Relaxed structures: HfZrTi2O8

Shear strain was applied to HfZrTi2O8 between [001] and [010]. The strain is the decrease of the right angle between them, in hundredths of a radian. Indices refer to the conventional cell of the ordered crystal (Pm). Only the atoms relaxed in the strained cells.

HfZrTi2O8 (Pm), +1.5% shear strain between [001] and [010], relaxed in PBEsol (VASP):
12
Lattice="-0.0022 0 -6.2241 0.0292 3.8873 0 9.2582 0.0694 0.0001" pbc="T T T"
Ti 3.375 0.038 -6.217
O 3.837 1.98 -6.217
O 2.379 0.025 -4.727
O 7.003 2 -4.619
O 8.421 0.067 -3.121
O 0.708 1.937 -3.099
Ti 7.986 2.011 -3.12
Zr 1.306 3.877 -3.104
O 6.985 2 -1.634
O 2.372 0.025 -1.474
Hf 5.919 1.972 -0.007
O 5.39 3.919 -0.005

HfZrTi2O8 (Pm), +3% shear strain between [001] and [010], relaxed in PBEsol (VASP):
12
Lattice="-0.0022 0 -6.2241 0.0583 3.8873 0 9.2582 0.1389 0.0001" pbc="T T T"
Ti 3.374 0.076 -6.223
O 3.852 2.017 -6.203
O 2.351 0.052 -4.749
O 7.004 2.057 -4.606
O 8.422 0.134 -3.136
O 0.722 1.93 -3.065
Ti 8.001 2.079 -3.114
Zr 1.335 3.867 -3.11
O 7.013 2.055 -1.621
O 2.399 0.049 -1.496
Hf 5.934 2.002 -0.001
O 5.419 3.951 -0.019

HfZrTi2O8 (Pm), +4.5% shear strain between [001] and [010], relaxed in PBEsol (VASP):
12
Lattice="-0.0022 0 -6.2241 0.0875 3.8873 0 9.2582 0.2083 0.0001" pbc="T T T"
O 3.867 2.053 -6.195
O 2.345 0.078 -4.751
O 7.012 2.114 -4.603
O 8.424 0.202 -3.144
O 0.737 1.924 -3.055
Ti 8.016 2.146 -3.114
Zr 1.365 3.858 -3.111
O 7.035 2.11 -1.618
O 2.405 0.073 -1.499
Ti 3.376 0.114 0.001
Hf 5.949 2.031 -0.001
O 5.447 3.983 -0.029
